Relaxed structures: CoAl

Films of CoAl with (110) faces were cut to different thicknesses. Each has the bulk's composition, and bare surfaces. The in-plane lattice was held at the bulk's, and all atoms relaxed.

The (110) surface of CoAl (Pm-3m), 6.0 Å film, relaxed in PBEsol (GPAW):
6
Lattice="2.8298 0 0 0 4.002 0 0 0 16.9919" pbc="T T F"
Al 0 2.001 6.41
Co 1.415 0 6.573
Al 0 0 8.496
Co 1.415 2.001 8.496
Co 1.415 0 10.419
Al 0 2.001 10.582

The (110) surface of CoAl (Pm-3m), 8.0 Å film, relaxed in PBEsol (GPAW):
8
Lattice="2.8298 0 0 0 4.002 0 0 0 18.9878" pbc="T T F"
Al 0 2.001 6.391
Co 1.415 0 6.574
Al 0 0 8.498
Co 1.415 2.001 8.499
Co 1.415 0 10.489
Al 0 2.001 10.49
Co 1.415 2.001 12.414
Al 0 0 12.597

The (110) surface of CoAl (Pm-3m), 10.0 Å film, relaxed in PBEsol (GPAW):
10
Lattice="2.8298 0 0 0 4.002 0 0 0 20.9837" pbc="T T F"
Al 0 2.001 6.376
Co 1.415 0 6.576
Al 0 0 8.489
Co 1.415 2.001 8.499
Co 1.415 0 10.492
Al 0 2.001 10.492
Al 0 0 12.494
Co 1.415 2.001 12.485
Co 1.415 0 14.408
Al 0 2.001 14.608

The (110) surface of CoAl (Pm-3m), 12.0 Å film, relaxed in PBEsol (GPAW):
12
Lattice="2.8298 0 0 0 4.002 0 0 0 22.9797" pbc="T T F"
Al 0 2.001 6.375
Co 1.415 0 6.573
Al 0 0 8.484
Co 1.415 2.001 8.501
Co 1.415 0 10.496
Al 0 2.001 10.48
Al 0 0 12.499
Co 1.415 2.001 12.483
Co 1.415 0 14.478
Al 0 2.001 14.495
Co 1.415 2.001 16.407
Al 0 0 16.604
